Relaxed structures: MnCoSi

Superlattices of MnCoSi and FeCoSi were built with (010) interfaces. Each has n planes of Mn and then n of Fe, and n was varied. Each stands free: its atoms and lattice relaxed, so the two kinds of layer share one in-plane lattice. The two pure crystals are given unstrained, in the same structure.

MnCoSi (Pnma), spin-polarized, relaxed in HSE06 (doubtful):
{"group": "Pnma", "cell": {"a": 5.907, "b": 3.766, "c": 6.622}, "sites": [["Co", "4c", 0.1605, 0.25, 0.4413], ["Mn", "4c", 0.0034, 0.25, 0.8107], ["Si", "4c", 0.2168, 0.75, 0.6172]]}

MnFeCo2Si2 (Pmc21), 1 + 1 superlattice, spin-polarized, relaxed in PBEsol:
{"group": "Pmc2_1", "cell": {"a": 3.57, "b": 6.742, "c": 5.564}, "sites": [["Co", "2a", 0, 0.3078, 0.1493], ["Co", "2b", 0.5, 0.1899, 0.8458], ["Fe", "2b", 0.5, 0.4351, 0.4696], ["Mn", "2a", 0, 0.0667, 0.5338], ["Si", "2a", 0, 0.3782, 0.7574], ["Si", "2b", 0.5, 0.1307, 0.2441]]}

MnFeCo2Si2 (Pmc21), 1 + 1 superlattice, spin-polarized, relaxed in r2SCAN:
{"group": "Pmc2_1", "cell": {"a": 3.632, "b": 6.735, "c": 5.701}, "sites": [["Co", "2a", 0, 0.3106, 0.1531], ["Co", "2b", 0.5, 0.1913, 0.8425], ["Fe", "2b", 0.5, 0.4291, 0.4758], ["Mn", "2a", 0, 0.0633, 0.5263], ["Si", "2a", 0, 0.3757, 0.7674], ["Si", "2b", 0.5, 0.1325, 0.2349]]}

MnFeCo2Si2 (Pmc21), 1 + 1 superlattice, spin-polarized, relaxed in HSE06 (doubtful):
{"group": "Pmc2_1", "cell": {"a": 3.767, "b": 6.656, "c": 5.7}, "sites": [["Co", "2a", 0, 0.3051, 0.1583], ["Co", "2b", 0.5, 0.1976, 0.8327], ["Fe", "2b", 0.5, 0.4289, 0.4885], ["Mn", "2a", 0, 0.0606, 0.5157], ["Si", "2a", 0, 0.3793, 0.7765], ["Si", "2b", 0.5, 0.1393, 0.2283]]}

MnFeCo2Si2 (P21/c), 2 + 2 superlattice, spin-polarized, relaxed in r2SCAN:
{"group": "P2_1/c", "cell": {"a": 7.184, "b": 6.761, "c": 5.74, "beta": 90.03}, "sites": [["Co", "4e", 0.1256, 0.5579, 0.1594], ["Co", "4e", 0.3756, 0.0639, 0.3517], ["Fe", "4e", 0.3784, 0.6821, 0.4763], ["Mn", "4e", 0.1271, 0.1831, 0.0264], ["Si", "4e", 0.1305, 0.6254, 0.7728], ["Si", "4e", 0.3801, 0.1213, 0.7369]]}

FeCoSi (Pnma), spin-polarized, relaxed in PBEsol:
{"group": "Pnma", "cell": {"a": 5.395, "b": 3.612, "c": 6.716}, "sites": [["Co", "4c", 0.1527, 0.25, 0.4412], ["Fe", "4c", 0.0321, 0.25, 0.8111], ["Si", "4c", 0.2463, 0.25, 0.1205]]}

FeCoSi (Pnma), spin-polarized, relaxed in r2SCAN (doubtful):
{"group": "Pnma", "cell": {"a": 5.891, "b": 3.448, "c": 6.744}, "sites": [["Co", "4c", 0.1456, 0.25, 0.4367], ["Fe", "4c", 0.0258, 0.25, 0.8301], ["Si", "4c", 0.2299, 0.75, 0.6285]]}

FeCoSi (Pnma), spin-polarized, relaxed in HSE06 (doubtful):
{"group": "Pnma", "cell": {"a": 5.929, "b": 3.46, "c": 6.78}, "sites": [["Co", "4c", 0.1495, 0.25, 0.4345], ["Fe", "4c", 0.0193, 0.25, 0.8234], ["Si", "4c", 0.2245, 0.75, 0.6262]]}
